Monoclinic CrMn3P4O16 from first principles

The starting structure is Materials Project mp-774508.

VASP relaxed the atoms and the lattice in PBE+U, with PBE PAW potentials (O, P, Cr_pv, Mn_pv), a 520 eV cutoff, Gaussian smearing of 0.05 eV, U = 3.7 eV on Cr d, U = 3.9 eV on Mn d and 5×4×2 k-points along the computed cell's own vectors. r2SCAN was run once at that geometry, with no U, from the same starting spins. Its potential for Cr has the 3p shell in the core. The spins are collinear and spin–orbit coupling is left out, so no moment has an orbital part. An atom's moment is the part within a sphere round it, so the atoms' moments needn't add up to the cell's. In a test, such moments on V to Ni lay typically 0.2 to 0.4 μB from measured ordered moments. In a test, a search of spin orders like the one below ended with antiparallel spins for three in four known antiferromagnets, and with parallel ones for seven in eight ferromagnets.

Computing times, on virtual CPUs of a shared Intel Xeon server
Method | k-points | Work | Runs | Total CPU time
PBE+U (VASP) | 5×4×2 | 1 cell of 24 atoms, relaxed | 4 | 1.9 h
r2SCAN (VASP) | 5×4×2 | 1 cell of 24 atoms, fixed geometry | 1 | 69 min
A total includes any relaxation, mostly from another method's geometry, and further runs for band edges, spin states, other properties or references, whose cells and meshes can differ.

The PBE+U formation energy is against the pure elements, each relaxed by the same method but with no U on Cr or Mn. It includes the fitted corrections of Wang et al. (2021) that the Materials Project uses: −0.687 eV for each O, −1.999 eV for each Cr and −1.668 eV for each Mn. In a test on known compounds, such values lay typically 0.05 eV per atom from measured enthalpies, and over 0.18 in one case of ten. It doesn't show whether the crystal is stable against other compounds.

Property | Method and value
Net spin moment of the 24-atom cell | PBE+U gives 15.00 μB, r2SCAN gives 15.01 μB
Formation energy | PBE+U gives −2.473 eV/atom
Volume | PBE+U gives 11.91 Å³ per atom

In PBE+U the state given has parallel spins, and a gap at the computed k-points. Its spins started with sizes of 4 μB on Cr and 5 μB on Mn. The crystal was first relaxed from a start with parallel spins, and two other patterns of signs were then tried at that geometry. The first state is the one given. The nearest other had antiparallel spins that don't cancel, with a net moment of 1.00 μB for this cell, and lay 2 meV per atom of Cr or Mn above it. So small a difference leaves the true order open. The relaxation kept the symmetry of the atoms and their starting spins. Any distortions of under 0.02 Å were then averaged out.

The crystal is monoclinic (Pm). Its 24-atom cell in fractional coordinates:
a, b, c = 4.866, 5.97, 9.842 Å; α, β, γ = 90°, 90.87°, 90°
O 0.1629 0 0.5563
O 0.2494 0.2021 0.3318
O 0.2494 0.7979 0.3318
O 0.2131 0.5 0.62
O 0.2828 0.5 0.1222
O 0.2418 0.199 0.8299
O 0.2418 0.801 0.8299
O 0.3402 0 0.0568
O 0.6407 0.5 0.9431
O 0.7448 0.7024 0.1666
O 0.7448 0.2976 0.1666
O 0.7074 0 0.8815
O 0.7914 0 0.3779
O 0.7555 0.705 0.667
O 0.7555 0.295 0.667
O 0.8486 0.5 0.4422
P 0.1058 0 0.4033
P 0.3999 0 0.9043
P 0.595 0.5 0.0981
P 0.897 0.5 0.5971
Cr 0.9501 0 0.7232
Mn 0.0816 0.5 0.2869
Mn 0.422 0.5 0.7819
Mn 0.5784 0 0.2149

Spin moments in μB, in the same order of atoms:
PBE+U: −0.01 0.01 0.01 −0.03 −0.03 −0.02 −0.02 −0.03 −0.02 0.01 0.01 0.00 −0.03 0.00 0.00 −0.04 0.02 0.01 0.02 0.01 2.93 3.91 3.90 3.91
r2SCAN: 0.01 0.04 0.04 −0.01 −0.01 0.00 0.00 −0.01 0.00 0.04 0.04 0.01 −0.01 0.02 0.02 −0.01 0.02 0.01 0.02 0.01 2.88 3.79 3.78 3.79